Cubic Ti4Co3IrP4 from first principles

Ti4Co3IrP4 was modelled from TiIrAs (F-43m) by replacing 75% of the Ir by Co in an ordered pattern, then replacing As by P.

Method
The geometry is from HSE06 (VASP, 450 eV cutoff) under symmetry constraints. Single-point runs followed with G0W0@HSE06 (VASP). Values from r2SCAN (VASP) follow a separate relaxation.

Computing times, on virtual CPUs of a shared Intel Xeon server
Method | k-points | One run
HSE06 (VASP) | 2×2×2 | not given
r2SCAN (VASP) | 5×5×5 | not given
mBJ (VASP) | 5×5×5 | not given
TASK (VASP) | 5×5×5 | not given
RS-DDH (VASP) | 3×3×3 | not given
G0W0@HSE06 (VASP) | 2×2×2 | not given
evGW0@r2SCAN (VASP) | 2×2×2 | not given
PBEsol+DMFT (w2dynamics) | 8×8×8 | 12 min on 8 CPUs
One run is the wall time to compute the 12-atom cell from scratch, at fixed geometry with those k-points, plus any analysis of its bands, orbitals and charges, which differs between methods. One run of RS-DDH (VASP) leaves out the run for its permittivity. Semilocal runs correct the energies, forces and stresses of HSE06 (VASP) for a coarse k-mesh, and a single run's time leaves them out. DMFT's k-points and times are for primitive cells, which can have fewer atoms, and one run covers its bands and all the iterations of its loop.

The G0W0@HSE06 gap is rough, as its basis and k-mesh aren't fully converged. The properties listed below are for a state with no moment on Co. Spin-orbit coupling is left out of the properties listed below, though the crystal holds Ir. The formation energy's elemental references include orthorhombic P. Optical values are for the mean permittivity over polarisations, from direct transitions, broadened by 0.1 eV or more, and lack excitons, local fields and phonons. They have a k-mesh of their own (8×8×8), which can leave them a few per cent off. For G0W0@HSE06 they come from the transitions of r2SCAN, all moved by the difference between the direct gaps, which can jump by a few tenths of an eV where that gap changes its k-point or its bands. For HSE06 they come from its own bands, often on a coarser mesh. The onset of absorption is not the band gap. In tests on known crystals, it was typically 23% too low in PBEsol and 8% too low in r2SCAN, but 9% too high with the hybrid HSE06. The HSE06 k-mesh is coarse, which can put its gap about 0.1 eV off.

Structure
data_Ti4Co3IrP4
_symmetry_space_group_name_H-M 'P-43m'
_symmetry_Int_Tables_number 215
_cell_length_a 5.481
_cell_length_b 5.481
_cell_length_c 5.481
_cell_angle_alpha 90
_cell_angle_beta 90
_cell_angle_gamma 90
loop_
_atom_site_label
_atom_site_fract_x
_atom_site_fract_y
_atom_site_fract_z
Ti1 0.261 0.261 0.261
P1 0.2545 0.2545 0.7455
Co1 0 0.5 0.5
Ir1 0 0 0

Stability
At 0 K, the machine-learned potential PET-OMat-S finds no imaginary vibration at the zone centre.

Properties
Method | Band gap (eV) | Formation energy (eV/atom) | Volume per atom (Å³) | Onset of strong absorption (10 per μm), in eV
HSE06 | 1.58 | −1.008 | 13.72 | 2.88
G0W0@HSE06 | 1.54 | n/a | n/a | 2.60
r2SCAN | 1.20 | −1.032 | 13.98 | 2.21

In HSE06 the conduction edge is mainly Co d and Ti d. The self-consistent evGW0@r2SCAN in the program VASP gives a band gap of 1.42 eV. Dynamical mean-field theory (PBEsol+DMFT in w2dynamics; U = 7.3 eV and J = 0.88 eV on Co d; U = 3.7 eV and J = 0.57 eV on Ti d; a static U of 2 eV on P p) describes the paramagnet at 600 K. Such results depend on U and J, and a gap is typically 0.6 eV off. The paramagnet is an insulator, whose states are 75% Ti and Co d just below the gap and 86% just above. It has a gap of about 0.9 eV and no large unscreened d moment.